Relaxed structures: MgTa2O6

In MgTa2O6, one Mg atom in 4 was replaced by Co, Ge or Pt. All runs used one cell of 36 atoms, in which the atoms and the lattice relaxed.

MgTa2O6 (P42/mnm), relaxed in SG4 (VASP):
{"group": "P4_2/mnm", "cell": {"a": 4.728, "c": 9.177}, "sites": [["Mg", "2a", 0, 0, 0], ["O", "4g", 0.1899, 0.1899, 0.5], ["O", "8j", 0.2024, 0.2024, 0.1755], ["Ta", "4e", 0, 0, 0.3322]]}

MgTa2O6 (P42/mnm), relaxed in PBEsol0 (our DFT code):
{"group": "P4_2/mnm", "cell": {"a": 4.69, "c": 9.136}, "sites": [["Mg", "2a", 0, 0, 0], ["O", "4g", 0.189, 0.189, 0.5], ["O", "8j", 0.2023, 0.2023, 0.1758], ["Ta", "4e", 0, 0, 0.3322]]}

Co substituting for Mg in MgTa2O6 (P42/mnm), 1 in 4, spin-polarized, relaxed in HSE06 (our DFT code):
{"group": "Immm", "cell": {"a": 6.679, "b": 6.697, "c": 18.355}, "sites": [["Co", "2a", 0, 0, 0], ["Mg", "2c", 0, 0, 0.5], ["Mg", "4j", 0, 0.5, 0.2497], ["O", "4e", 0.1885, 0.5, 0.5], ["O", "4f", 0.1884, 0.5, 0], ["O", "8l", 0, 0.1878, 0.2499], ["O", "8l", 0, 0.2029, 0.4118], ["O", "8l", 0, 0.2042, 0.0888], ["O", "8m", 0.2025, 0.5, 0.338], ["O", "8m", 0.2026, 0.5, 0.162], ["Ta", "4i", 0, 0, 0.1657], ["Ta", "4i", 0, 0, 0.3339], ["Ta", "4j", 0, 0.5, 0.0839], ["Ta", "4j", 0, 0.5, 0.4156]]}

Co substituting for Mg in MgTa2O6 (P42/mnm), 1 in 4, spin-polarized, relaxed in PBEsol (our DFT code):
{"group": "Immm", "cell": {"a": 6.677, "b": 6.703, "c": 18.279}, "sites": [["Co", "2a", 0, 0, 0], ["Mg", "2c", 0, 0, 0.5], ["Mg", "4j", 0, 0.5, 0.2497], ["O", "4e", 0.1922, 0.5, 0.5], ["O", "4f", 0.1903, 0.5, 0], ["O", "8l", 0, 0.1889, 0.2493], ["O", "8l", 0, 0.2033, 0.4118], ["O", "8l", 0, 0.2038, 0.0868], ["O", "8m", 0.2025, 0.5, 0.1621], ["O", "8m", 0.2027, 0.5, 0.3378], ["Ta", "4i", 0, 0, 0.1645], ["Ta", "4i", 0, 0, 0.3332], ["Ta", "4j", 0, 0.5, 0.0836], ["Ta", "4j", 0, 0.5, 0.4158]]}

Co substituting for Mg in MgTa2O6 (P42/mnm), 1 in 4, spin-polarized, relaxed in r2SCAN (our DFT code):
{"group": "Immm", "cell": {"a": 6.678, "b": 6.698, "c": 18.353}, "sites": [["Co", "2a", 0, 0, 0], ["Mg", "2c", 0, 0, 0.5], ["Mg", "4j", 0, 0.5, 0.2497], ["O", "4e", 0.1905, 0.5, 0.5], ["O", "4f", 0.1897, 0.5, 0], ["O", "8l", 0, 0.189, 0.2498], ["O", "8l", 0, 0.2028, 0.4121], ["O", "8l", 0, 0.2038, 0.088], ["O", "8m", 0.2023, 0.5, 0.3377], ["O", "8m", 0.2024, 0.5, 0.1623], ["Ta", "4i", 0, 0, 0.1654], ["Ta", "4i", 0, 0, 0.3337], ["Ta", "4j", 0, 0.5, 0.0838], ["Ta", "4j", 0, 0.5, 0.4157]]}

Co substituting for Mg in MgTa2O6 (P42/mnm), 1 in 4, spin-polarized, relaxed in r2SCAN+rVV10 (our DFT code):
{"group": "Immm", "cell": {"a": 6.658, "b": 6.677, "c": 18.325}, "sites": [["Co", "2a", 0, 0, 0], ["Mg", "2c", 0, 0, 0.5], ["Mg", "4j", 0, 0.5, 0.2497], ["O", "4e", 0.1912, 0.5, 0.5], ["O", "4f", 0.1904, 0.5, 0], ["O", "8l", 0, 0.1897, 0.2498], ["O", "8l", 0, 0.2026, 0.4124], ["O", "8l", 0, 0.2036, 0.0877], ["O", "8m", 0.2021, 0.5, 0.3375], ["O", "8m", 0.2022, 0.5, 0.1625], ["Ta", "4i", 0, 0, 0.1655], ["Ta", "4i", 0, 0, 0.3336], ["Ta", "4j", 0, 0.5, 0.0837], ["Ta", "4j", 0, 0.5, 0.4157]]}

Co substituting for Mg in MgTa2O6 (P42/mnm), 1 in 4, spin-polarized, relaxed in PBEsol0 (our DFT code):
{"group": "Immm", "cell": {"a": 6.631, "b": 6.65, "c": 18.246}, "sites": [["Co", "2a", 0, 0, 0], ["Mg", "2c", 0, 0, 0.5], ["Mg", "4j", 0, 0.5, 0.2497], ["O", "4e", 0.1897, 0.5, 0.5], ["O", "4f", 0.1892, 0.5, 0], ["O", "8l", 0, 0.1885, 0.2498], ["O", "8l", 0, 0.2028, 0.412], ["O", "8l", 0, 0.2038, 0.0882], ["O", "8m", 0.2023, 0.5, 0.3378], ["O", "8m", 0.2024, 0.5, 0.1622], ["Ta", "4i", 0, 0, 0.1655], ["Ta", "4i", 0, 0, 0.3337], ["Ta", "4j", 0, 0.5, 0.0838], ["Ta", "4j", 0, 0.5, 0.4157]]}

Ge substituting for Mg in MgTa2O6 (P42/mnm), 1 in 4, relaxed in HSE06 (our DFT code):
{"group": "Immm", "cell": {"a": 6.707, "b": 6.726, "c": 18.551}, "sites": [["Ge", "2a", 0, 0, 0], ["Mg", "2c", 0, 0, 0.5], ["Mg", "4j", 0, 0.5, 0.2501], ["O", "4g", 0, 0.3188, 0], ["O", "4h", 0, 0.3147, 0.5], ["O", "8l", 0, 0.296, 0.3386], ["O", "8l", 0, 0.2971, 0.1618], ["O", "8m", 0.1882, 0, 0.2526], ["O", "8m", 0.2027, 0, 0.4126], ["O", "8m", 0.2066, 0, 0.095], ["Ta", "4i", 0, 0, 0.1699], ["Ta", "4i", 0, 0, 0.3357], ["Ta", "4j", 0, 0.5, 0.085], ["Ta", "4j", 0, 0.5, 0.4153]]}

Ge substituting for Mg in MgTa2O6 (P42/mnm), 1 in 4, relaxed in PBEsol (our DFT code):
{"group": "Immm", "cell": {"a": 6.703, "b": 6.723, "c": 18.521}, "sites": [["Ge", "2a", 0, 0, 0], ["Mg", "2c", 0, 0, 0.5], ["Mg", "4j", 0, 0.5, 0.2501], ["O", "4g", 0, 0.3164, 0], ["O", "4h", 0, 0.3129, 0.5], ["O", "8l", 0, 0.2963, 0.3385], ["O", "8l", 0, 0.2968, 0.162], ["O", "8m", 0.1898, 0, 0.2526], ["O", "8m", 0.2028, 0, 0.4128], ["O", "8m", 0.2054, 0, 0.0937], ["Ta", "4i", 0, 0, 0.1698], ["Ta", "4i", 0, 0, 0.3355], ["Ta", "4j", 0, 0.5, 0.0848], ["Ta", "4j", 0, 0.5, 0.4156]]}

Ge substituting for Mg in MgTa2O6 (P42/mnm), 1 in 4, relaxed in r2SCAN (our DFT code):
{"group": "Immm", "cell": {"a": 6.704, "b": 6.722, "c": 18.563}, "sites": [["Ge", "2a", 0, 0, 0], ["Mg", "2c", 0, 0, 0.5], ["Mg", "4j", 0, 0.5, 0.2501], ["O", "4g", 0, 0.317, 0], ["O", "4h", 0, 0.3133, 0.5], ["O", "8l", 0, 0.2964, 0.3383], ["O", "8l", 0, 0.2972, 0.1622], ["O", "8m", 0.1895, 0, 0.2526], ["O", "8m", 0.2025, 0, 0.4129], ["O", "8m", 0.2057, 0, 0.0941], ["Ta", "4i", 0, 0, 0.1699], ["Ta", "4i", 0, 0, 0.3356], ["Ta", "4j", 0, 0.5, 0.0849], ["Ta", "4j", 0, 0.5, 0.4155]]}

Ge substituting for Mg in MgTa2O6 (P42/mnm), 1 in 4, relaxed in r2SCAN+rVV10 (our DFT code):
{"group": "Immm", "cell": {"a": 6.681, "b": 6.7, "c": 18.535}, "sites": [["Ge", "2a", 0, 0, 0], ["Mg", "2c", 0, 0, 0.5], ["Mg", "4j", 0, 0.5, 0.2501], ["O", "4g", 0, 0.3162, 0], ["O", "4h", 0, 0.3125, 0.5], ["O", "8l", 0, 0.2967, 0.3381], ["O", "8l", 0, 0.2974, 0.1624], ["O", "8m", 0.1903, 0, 0.2526], ["O", "8m", 0.2023, 0, 0.4132], ["O", "8m", 0.2052, 0, 0.0937], ["Ta", "4i", 0, 0, 0.17], ["Ta", "4i", 0, 0, 0.3355], ["Ta", "4j", 0, 0.5, 0.0848], ["Ta", "4j", 0, 0.5, 0.4155]]}

Ge substituting for Mg in MgTa2O6 (P42/mnm), 1 in 4, relaxed in PBEsol0 (our DFT code):
{"group": "Immm", "cell": {"a": 6.657, "b": 6.677, "c": 18.452}, "sites": [["Ge", "2a", 0, 0, 0], ["Mg", "2c", 0, 0, 0.5], ["Mg", "4j", 0, 0.5, 0.2501], ["O", "4g", 0, 0.3178, 0], ["O", "4h", 0, 0.3139, 0.5], ["O", "8l", 0, 0.2963, 0.3384], ["O", "8l", 0, 0.2971, 0.162], ["O", "8m", 0.189, 0, 0.2527], ["O", "8m", 0.2026, 0, 0.4129], ["O", "8m", 0.2059, 0, 0.0945], ["Ta", "4i", 0, 0, 0.1699], ["Ta", "4i", 0, 0, 0.3356], ["Ta", "4j", 0, 0.5, 0.0848], ["Ta", "4j", 0, 0.5, 0.4154]]}

Pt substituting for Mg in MgTa2O6 (P42/mnm), 1 in 4, relaxed in HSE06 (our DFT code):
{"group": "C2/m", "cell": {"a": 19.559, "b": 6.649, "c": 6.766, "beta": 108.8}, "sites": [["Mg", "2d", 0, 0.5, 0.5], ["Mg", "4i", 0.2484, 0, 0.7543], ["O", "4g", 0, 0.3092, 0], ["O", "4h", 0, 0.1875, 0.5], ["O", "4i", 0.0856, 0.5, 0.7954], ["O", "4i", 0.0877, 0, 0.9036], ["O", "4i", 0.0895, 0.5, 0.39], ["O", "4i", 0.1085, 0, 0.3534], ["O", "4i", 0.2468, 0.5, 0.5569], ["O", "4i", 0.2494, 0.5, 0.9309], ["O", "8j", 0.1618, 0.2987, 0.1606], ["O", "8j", 0.1619, 0.2047, 0.6897], ["Pt", "2a", 0, 0, 0], ["Ta", "4i", 0.0838, 0, 0.6028], ["Ta", "4i", 0.0859, 0.5, 0.0895], ["Ta", "4i", 0.1647, 0.5, 0.6717], ["Ta", "4i", 0.1687, 0, 0.1819]]}

Pt substituting for Mg in MgTa2O6 (P42/mnm), 1 in 4, relaxed in PBEsol (our DFT code):
{"group": "C2/m", "cell": {"a": 19.521, "b": 6.652, "c": 6.779, "beta": 108.98}, "sites": [["Mg", "2d", 0, 0.5, 0.5], ["Mg", "4i", 0.2484, 0, 0.754], ["O", "4g", 0, 0.3071, 0], ["O", "4h", 0, 0.189, 0.5], ["O", "4i", 0.0854, 0.5, 0.7951], ["O", "4i", 0.0869, 0, 0.9025], ["O", "4i", 0.0896, 0.5, 0.3897], ["O", "4i", 0.1072, 0, 0.3519], ["O", "4i", 0.247, 0.5, 0.556], ["O", "4i", 0.2498, 0.5, 0.9325], ["O", "8j", 0.1621, 0.2985, 0.1606], ["O", "8j", 0.1622, 0.2044, 0.6901], ["Pt", "2a", 0, 0, 0], ["Ta", "4i", 0.0836, 0, 0.6034], ["Ta", "4i", 0.0859, 0.5, 0.0901], ["Ta", "4i", 0.1648, 0.5, 0.6734], ["Ta", "4i", 0.1684, 0, 0.1826]]}

Pt substituting for Mg in MgTa2O6 (P42/mnm), 1 in 4, relaxed in r2SCAN (our DFT code):
{"group": "C2/m", "cell": {"a": 19.576, "b": 6.653, "c": 6.77, "beta": 108.82}, "sites": [["Mg", "2d", 0, 0.5, 0.5], ["Mg", "4i", 0.2484, 0, 0.7544], ["O", "4g", 0, 0.3088, 0], ["O", "4h", 0, 0.1885, 0.5], ["O", "4i", 0.0853, 0.5, 0.7945], ["O", "4i", 0.0877, 0, 0.9034], ["O", "4i", 0.0892, 0.5, 0.3897], ["O", "4i", 0.1078, 0, 0.3521], ["O", "4i", 0.2469, 0.5, 0.5557], ["O", "4i", 0.2494, 0.5, 0.9321], ["O", "8j", 0.1622, 0.2988, 0.1607], ["O", "8j", 0.1623, 0.2044, 0.6896], ["Pt", "2a", 0, 0, 0], ["Ta", "4i", 0.0837, 0, 0.6031], ["Ta", "4i", 0.086, 0.5, 0.0902], ["Ta", "4i", 0.1646, 0.5, 0.6727], ["Ta", "4i", 0.1689, 0, 0.1829]]}

Pt substituting for Mg in MgTa2O6 (P42/mnm), 1 in 4, relaxed in SG4 (VASP):
{"group": "C2/m", "cell": {"a": 19.523, "b": 6.655, "c": 6.783, "beta": 108.99}, "sites": [["Mg", "2d", 0, 0.5, 0.5], ["Mg", "4i", 0.2484, 0, 0.754], ["O", "4g", 0, 0.3071, 0], ["O", "4h", 0, 0.1894, 0.5], ["O", "4i", 0.0852, 0.5, 0.7946], ["O", "4i", 0.087, 0, 0.9024], ["O", "4i", 0.0894, 0.5, 0.3895], ["O", "4i", 0.1071, 0, 0.3512], ["O", "4i", 0.247, 0.5, 0.5556], ["O", "4i", 0.2497, 0.5, 0.9329], ["O", "8j", 0.1623, 0.2987, 0.1607], ["O", "8j", 0.1624, 0.2042, 0.69], ["Pt", "2a", 0, 0, 0], ["Ta", "4i", 0.0836, 0, 0.603], ["Ta", "4i", 0.0859, 0.5, 0.0897], ["Ta", "4i", 0.1647, 0.5, 0.6727], ["Ta", "4i", 0.1685, 0, 0.182]]}

Pt substituting for Mg in MgTa2O6 (P42/mnm), 1 in 4, relaxed in r2SCAN+rVV10 (our DFT code):
{"group": "C2/m", "cell": {"a": 19.547, "b": 6.634, "c": 6.747, "beta": 108.81}, "sites": [["Mg", "2d", 0, 0.5, 0.5], ["Mg", "4i", 0.2484, 0, 0.7544], ["O", "4g", 0, 0.3085, 0], ["O", "4h", 0, 0.1892, 0.5], ["O", "4i", 0.0848, 0.5, 0.7934], ["O", "4i", 0.0877, 0, 0.9035], ["O", "4i", 0.089, 0.5, 0.3894], ["O", "4i", 0.1076, 0, 0.3513], ["O", "4i", 0.2468, 0.5, 0.5546], ["O", "4i", 0.2493, 0.5, 0.9328], ["O", "8j", 0.1624, 0.2989, 0.1605], ["O", "8j", 0.1625, 0.2042, 0.6901], ["Pt", "2a", 0, 0, 0], ["Ta", "4i", 0.0836, 0, 0.6028], ["Ta", "4i", 0.0859, 0.5, 0.0896], ["Ta", "4i", 0.1646, 0.5, 0.6722], ["Ta", "4i", 0.1691, 0, 0.1825]]}

Pt substituting for Mg in MgTa2O6 (P42/mnm), 1 in 4, relaxed in PBEsol0 (our DFT code):
{"group": "C2/m", "cell": {"a": 19.451, "b": 6.602, "c": 6.718, "beta": 108.79}, "sites": [["Mg", "2d", 0, 0.5, 0.5], ["Mg", "4i", 0.2484, 0, 0.7545], ["O", "4g", 0, 0.3085, 0], ["O", "4h", 0, 0.1882, 0.5], ["O", "4i", 0.0851, 0.5, 0.7942], ["O", "4i", 0.0874, 0, 0.9038], ["O", "4i", 0.0894, 0.5, 0.3895], ["O", "4i", 0.1086, 0, 0.3539], ["O", "4i", 0.2467, 0.5, 0.5558], ["O", "4i", 0.2494, 0.5, 0.9315], ["O", "8j", 0.162, 0.2988, 0.16], ["O", "8j", 0.1621, 0.2045, 0.6911], ["Pt", "2a", 0, 0, 0], ["Ta", "4i", 0.0836, 0, 0.6032], ["Ta", "4i", 0.0858, 0.5, 0.0885], ["Ta", "4i", 0.1647, 0.5, 0.6711], ["Ta", "4i", 0.1688, 0, 0.1813]]}
